Trigonal AuInSn from first principles

AuInSn was built from AgInSn (Cm; itself made from In by substitution) by replacing Ag by Au.

We optimised the atoms and lattice with plane-wave PBE in VASP, keeping the symmetry.

Computing times, on virtual CPUs of a shared server
Method | k-points | One run
PBE (VASP) | 13×13×5 | 1.7 min on 1 CPU
TPSS (VASP) | 13×13×5 | 3.6 min on 1 CPU
One run is the wall time to compute the 3-atom cell from scratch, at fixed geometry with those k-points, plus any analysis of its bands, orbitals and charges, which differs between methods.

The cell's proportions changed by 30% as it relaxed. The density of states is a broadened average over interpolated bands, and can be 20% or more from the value at the Fermi level itself. The Fermi velocity is from interpolated bands, which at times puts it 10 to 20% too low.

The crystal is trigonal (P3m1). Its primitive cell in extended XYZ format, in Å:
3
Lattice="3.2444 -1.8736 0.0698 3.2444 1.8736 0.0698 -0.133 0 6.1792" pbc="T T T"
Au 2.074 0 4.175
In 4.277 0 2.351
Sn -0.129 0 5.972

Formation energy (eV/atom): PBE gives −0.116
Volume per atom (Å³): PBE gives 25.05
Density of states at E_F (states/eV per atom): PBE gives 0.42
Mean Fermi velocity (10⁵ m/s): PBE gives 10.5

It has no band gap in PBE. The machine-learned potential SevenNet-l3i5 has no result, as it relaxes the crystal to another structure.